Relaxed structures from a DFT study of In on Ge's site in GeO2 (P42/mnm)

They can include metastable forms, forms that only their symmetry keeps from distorting, and reference structures, such as a clean host or a free molecule. Many lattices were held, and may come from another functional.

A supercell with the defect (23 Ge, 1 In and 48 O atoms, charge -1), relaxed in r2SCAN:
72
Lattice="-8.8416 0 0 0 -8.8416 0 -4.4208 -4.4208 8.6625" pbc="T T T"
O -3.047 -7.505 0
O -7.388 -7.388 0
O -1.336 -5.795 0
O -5.73 -5.729 0
Ge -4.421 -4.421 0
Ge 0 -4.421 0
O -3.112 -3.112 0
O -7.506 -3.047 0
O -1.454 -1.453 0
O -5.795 -1.336 0
Ge -4.421 0 0
In 0 0 0
O -5.265 -7.973 1.449
Ge -6.602 -6.601 1.448
O -7.973 -5.264 1.448
O -3.557 -5.284 1.445
O -5.285 -3.557 1.445
O -0.868 -3.577 1.449
Ge -2.24 -2.24 1.448
O -3.577 -0.868 1.448
Ge -2.211 -6.631 1.466
Ge -6.632 -2.21 1.465
O -0.912 -7.93 1.614
O -7.931 -0.911 1.614
O -10.21 -10.21 2.894
O -5.735 -10.215 2.908
Ge -8.842 -8.841 2.927
Ge -4.421 -8.842 2.892
O -7.473 -7.473 2.894
O -3.107 -7.469 2.908
O -5.763 -5.762 2.89
O -10.215 -5.735 2.908
Ge -8.842 -4.421 2.892
Ge -4.421 -4.42 2.876
O -7.469 -3.107 2.908
O -3.08 -3.079 2.89
O -3.56 -9.703 4.331
O -5.283 -7.98 4.331
Ge -6.631 -6.631 4.331
Ge -2.211 -6.631 4.331
O -7.98 -5.282 4.331
O -3.563 -5.279 4.307
O -9.703 -3.559 4.331
O -5.279 -3.562 4.307
Ge -6.631 -2.21 4.331
Ge -2.211 -2.21 4.331
O -7.984 -9.7 4.355
O -9.7 -7.983 4.355
Ge -4.421 -4.421 5.735
O -10.183 -10.183 5.772
O -5.794 -10.155 5.754
Ge -8.842 -8.842 5.786
Ge -4.421 -8.841 5.77
O -7.5 -7.5 5.772
O -3.048 -7.527 5.754
O -10.156 -5.793 5.754
O -5.789 -5.789 5.769
Ge -8.842 -4.42 5.77
O -3.052 -3.052 5.769
O -7.528 -3.048 5.754
O -5.332 -12.351 7.048
O -12.351 -5.332 7.049
O -9.686 -12.394 7.214
Ge -6.631 -11.052 7.197
Ge -11.023 -11.022 7.215
O -12.394 -9.686 7.214
O -7.978 -9.705 7.218
O -9.706 -7.978 7.217
O -5.289 -7.998 7.214
Ge -6.661 -6.661 7.215
Ge -11.052 -6.631 7.197
O -7.998 -5.289 7.214

A supercell with the defect (63 Ge, 1 In and 128 O atoms, charge -1), relaxed in r2SCAN:
192
Lattice="-8.8416 -8.8416 0 8.8416 -8.8416 0 0 -8.8416 11.55" pbc="T T T"
O -1.34 -14.633 0
Ge -0.001 -13.272 0
O -3.07 -11.912 0
O 1.351 -11.911 0
O -5.792 -10.182 0
O -1.351 -10.193 0
O 3.069 -10.192 0
Ge -4.43 -8.842 0
Ge 0 -8.842 0
Ge 4.43 -8.841 0
O -3.069 -7.491 0
O 1.351 -7.491 0
O 5.792 -7.502 0
O -7.387 -7.387 0
O -1.351 -5.772 0
O 3.07 -5.771 0
O -5.729 -5.729 0
Ge -4.421 -4.421 0
Ge 0.001 -4.411 0
Ge 4.421 -4.421 0
O -3.113 -3.113 0
O 1.34 -3.05 0
O -1.455 -1.455 0
In 0 0 0
O -3.563 -14.12 1.443
O -5.278 -12.405 1.443
O -0.862 -12.402 1.44
Ge -2.211 -11.053 1.442
Ge 2.214 -11.055 1.443
O -3.56 -9.704 1.44
O 0.86 -9.701 1.44
O -0.859 -7.982 1.44
O 3.56 -7.979 1.44
Ge -2.214 -6.628 1.443
Ge 2.211 -6.63 1.442
O 0.862 -5.281 1.44
Ge -2.21 -15.473 1.468
Ge 2.24 -15.443 1.45
O 0.864 -14.106 1.455
O 3.558 -12.399 1.456
Ge -6.632 -11.051 1.468
Ge 6.602 -11.081 1.451
O 5.264 -9.705 1.455
O -5.264 -7.978 1.455
O -3.558 -5.284 1.456
O -0.863 -3.577 1.455
O -0.912 -16.771 1.62
O -7.929 -9.754 1.62
Ge 0 -17.683 2.933
O -3.117 -16.299 2.915
O 1.367 -16.316 2.899
O -1.384 -14.566 2.915
O 3.079 -14.604 2.899
Ge -4.421 -13.262 2.892
Ge -0.007 -13.258 2.891
Ge 4.421 -13.263 2.89
O -7.457 -11.959 2.915
O -3.069 -11.911 2.889
O 1.347 -11.906 2.888
O 5.762 -11.921 2.9
O -5.724 -10.226 2.915
O -1.352 -10.193 2.884
O 3.064 -10.188 2.888
O 7.474 -10.209 2.9
Ge -4.417 -8.848 2.891
Ge 0 -8.842 2.879
Ge 4.416 -8.835 2.891
O -3.064 -7.495 2.888
O 1.352 -7.49 2.884
O -1.347 -5.777 2.888
O 3.069 -5.772 2.889
Ge 0.007 -4.425 2.891
O 3.566 -16.826 4.334
Ge -2.214 -15.469 4.341
Ge 2.208 -15.476 4.335
O -3.567 -14.117 4.342
O 0.857 -14.118 4.334
O 5.28 -14.122 4.332
O -5.275 -12.408 4.342
O -0.854 -12.39 4.337
O 3.561 -12.403 4.332
O 7.985 -12.407 4.334
Ge -6.627 -11.056 4.341
Ge -2.21 -11.052 4.332
Ge 2.211 -11.053 4.328
Ge 6.634 -11.049 4.335
O -3.549 -9.695 4.337
O 0.859 -9.701 4.319
O 5.276 -9.698 4.334
O -0.859 -7.982 4.319
O 3.549 -7.988 4.337
Ge -2.211 -6.631 4.328
Ge 2.21 -6.631 4.332
O 0.854 -5.293 4.337
O 0.862 -18.545 4.371
O -0.862 -16.821 4.37
O -1.352 -19.035 5.782
Ge 0 -17.683 5.796
O -3.074 -16.328 5.782
O 1.351 -16.332 5.782
O 5.768 -16.328 5.768
O -5.774 -14.615 5.777
O -1.356 -14.609 5.782
O 3.068 -14.615 5.773
O 7.486 -14.609 5.768
Ge -4.421 -13.262 5.779
Ge 0 -13.262 5.775
Ge 4.421 -13.263 5.771
O -7.486 -11.916 5.782
O -3.068 -11.91 5.777
O 1.356 -11.916 5.768
O 5.773 -11.91 5.773
O -5.768 -10.197 5.782
O -1.352 -10.193 5.768
O 3.074 -10.197 5.768
Ge -4.421 -8.842 5.775
Ge 0 -8.842 5.754
Ge 4.421 -8.842 5.775
O 1.352 -7.49 5.768
Ge 0 -4.421 5.775
O -0.854 -21.232 7.213
Ge -2.21 -19.893 7.218
Ge 2.211 -19.894 7.222
O -3.549 -18.537 7.213
O 0.859 -18.542 7.231
O -5.276 -16.826 7.216
O -0.859 -16.824 7.231
O 3.549 -16.829 7.213
Ge -6.634 -15.476 7.215
Ge -2.211 -15.472 7.222
Ge 2.21 -15.473 7.218
Ge 6.627 -15.469 7.209
O -7.985 -14.118 7.216
O -3.561 -14.122 7.218
O 0.854 -14.134 7.213
O 5.275 -14.117 7.208
O -5.28 -12.402 7.218
O -0.857 -12.407 7.216
O 3.567 -12.408 7.208
Ge 2.214 -11.056 7.209
Ge -2.208 -11.049 7.215
O -3.566 -9.698 7.216
O 0.862 -9.704 7.18
O -0.862 -7.979 7.179
O 5.724 -16.299 8.635
O 7.457 -14.566 8.635
O 1.384 -11.959 8.635
O 3.117 -10.226 8.635
Ge 0 -8.842 8.617
Ge -0.007 -22.1 8.659
O -3.069 -20.753 8.661
O 1.347 -20.748 8.662
O -1.352 -19.035 8.666
O 3.064 -19.03 8.662
Ge -4.416 -17.69 8.659
Ge 0 -17.683 8.671
Ge 4.417 -17.677 8.659
O -7.474 -16.316 8.65
O -3.064 -16.337 8.662
O 1.352 -16.331 8.666
O -5.762 -14.604 8.651
O -1.347 -14.619 8.662
O 3.069 -14.614 8.661
Ge -4.421 -13.262 8.66
Ge 0.007 -13.267 8.659
Ge 4.421 -13.262 8.658
O -3.079 -11.921 8.651
O -1.367 -10.209 8.651
O 7.929 -16.771 9.93
O 0.912 -9.754 9.93
O 0.864 -22.947 10.095
O -0.862 -21.243 10.11
O 3.558 -21.241 10.094
Ge -2.211 -19.895 10.108
Ge 2.214 -19.897 10.107
O -3.56 -18.546 10.11
O 0.859 -18.543 10.11
O 5.264 -18.547 10.095
O -5.264 -16.819 10.095
O -0.859 -16.824 10.11
O 3.56 -16.821 10.11
Ge -2.214 -15.469 10.107
Ge 2.211 -15.472 10.108
Ge 6.632 -15.473 10.082
Ge -6.602 -15.443 10.1
O -3.558 -14.125 10.094
O 0.862 -14.123 10.11
O 5.278 -14.12 10.107
O -0.864 -12.419 10.095
O 3.563 -12.405 10.107
Ge -2.24 -11.081 10.1
Ge 2.21 -11.051 10.082

A supercell with the defect (23 Ge, 1 In and 48 O atoms, charge -1), relaxed in HSE06:
72
Lattice="-8.834 0 0 0 -8.834 0 -4.417 -4.417 8.6365" pbc="T T T"
O -3.043 -7.498 0
O -7.38 -7.38 0
O -1.336 -5.791 0
O -5.724 -5.724 0
Ge -4.417 -4.417 0
Ge 0 -4.417 0
O -3.11 -3.11 0
O -7.498 -3.043 0
O -1.454 -1.454 0
O -5.791 -1.336 0
Ge -4.417 0 0
In 0 0 0
O -5.259 -7.968 1.444
Ge -6.595 -6.595 1.443
O -7.967 -5.258 1.444
O -3.555 -5.279 1.441
O -5.279 -3.555 1.441
O -0.866 -3.575 1.444
Ge -2.239 -2.239 1.443
O -3.575 -0.867 1.444
Ge -2.207 -6.627 1.461
Ge -6.627 -2.207 1.461
O -0.91 -7.924 1.61
O -7.924 -0.909 1.61
O -10.203 -10.203 2.886
O -5.732 -10.206 2.899
Ge -8.834 -8.834 2.919
Ge -4.417 -8.834 2.884
O -7.465 -7.465 2.886
O -3.102 -7.462 2.899
O -5.758 -5.758 2.881
O -10.206 -5.732 2.899
Ge -8.834 -4.417 2.884
Ge -4.417 -4.417 2.867
O -7.462 -3.102 2.899
O -3.076 -3.075 2.881
O -7.978 -9.69 4.343
O -3.558 -9.693 4.318
O -9.69 -7.978 4.343
O -5.276 -7.975 4.318
Ge -6.626 -6.626 4.318
Ge -2.208 -6.626 4.318
O -7.975 -5.276 4.318
O -3.561 -5.273 4.293
O -9.693 -3.558 4.318
O -5.273 -3.561 4.293
Ge -6.626 -2.209 4.318
Ge -2.209 -2.209 4.318
O -5.789 -10.149 5.737
O -3.045 -7.519 5.737
O -10.149 -5.789 5.737
Ge -4.417 -4.417 5.717
O -7.519 -3.045 5.737
O -10.175 -10.176 5.756
Ge -8.834 -8.834 5.77
Ge -4.417 -8.834 5.753
O -7.493 -7.493 5.756
O -5.786 -5.786 5.751
Ge -8.834 -4.417 5.753
O -3.048 -3.048 5.751
O -5.326 -12.342 7.027
O -12.341 -5.326 7.027
O -9.676 -12.384 7.193
Ge -11.012 -11.012 7.193
Ge -6.624 -11.044 7.175
O -12.385 -9.676 7.192
O -7.972 -9.696 7.196
O -9.696 -7.972 7.196
O -5.284 -7.993 7.193
Ge -6.656 -6.656 7.193
Ge -11.044 -6.624 7.175
O -7.992 -5.283 7.192

A supercell with the defect (23 Ge, 1 In and 48 O atoms, charge -1), relaxed in PBEsol:
72
Lattice="-8.8986 0 0 0 -8.8986 0 -4.4493 -4.4493 8.7285" pbc="T T T"
O -3.064 -7.553 0
O -7.439 -7.439 0
O -5.769 -5.769 0
O -1.345 -5.834 0
Ge -4.449 -4.449 0
Ge 0 -4.449 0
O -7.553 -3.064 0
O -3.13 -3.13 0
O -1.46 -1.46 0
O -5.834 -1.345 0
Ge -4.449 0 0
In 0 0 0
O -5.298 -8.026 1.459
Ge -2.223 -6.676 1.476
Ge -6.645 -6.645 1.458
O -8.026 -5.298 1.459
O -3.581 -5.318 1.456
O -5.318 -3.581 1.456
O -0.872 -3.6 1.459
Ge -2.254 -2.254 1.458
Ge -6.676 -2.223 1.476
O -3.601 -0.872 1.459
O -0.913 -7.986 1.618
O -7.986 -0.913 1.618
O -10.277 -10.277 2.915
O -5.774 -10.283 2.929
Ge -8.899 -8.899 2.948
Ge -4.45 -8.899 2.914
O -7.52 -7.52 2.915
O -3.125 -7.515 2.93
O -10.282 -5.773 2.93
O -5.801 -5.801 2.912
Ge -8.899 -4.449 2.914
Ge -4.449 -4.449 2.898
O -7.514 -3.125 2.929
O -3.098 -3.097 2.912
O -3.587 -5.311 4.341
O -5.312 -3.587 4.341
O -8.036 -9.761 4.387
O -3.584 -9.764 4.364
O -9.761 -8.037 4.388
O -5.315 -8.034 4.364
Ge -6.674 -6.674 4.364
Ge -2.225 -6.674 4.364
O -8.033 -5.314 4.364
O -9.764 -3.584 4.364
Ge -6.674 -2.225 4.364
Ge -2.225 -2.225 4.364
O -10.25 -10.251 5.816
O -5.833 -10.223 5.799
Ge -8.898 -8.899 5.831
Ge -4.449 -8.899 5.814
O -3.065 -7.575 5.799
O -7.547 -7.547 5.816
O -10.223 -5.833 5.799
O -5.828 -5.828 5.813
Ge -8.898 -4.449 5.814
Ge -4.449 -4.449 5.78
O -7.574 -3.065 5.799
O -3.07 -3.071 5.813
O -5.362 -12.435 7.11
O -12.435 -5.362 7.111
O -9.747 -12.476 7.269
Ge -11.094 -11.094 7.271
Ge -6.672 -11.125 7.253
O -8.03 -9.767 7.273
O -12.476 -9.747 7.269
O -5.322 -8.05 7.269
O -9.767 -8.03 7.272
Ge -11.125 -6.672 7.252
Ge -6.703 -6.703 7.27
O -8.05 -5.322 7.269
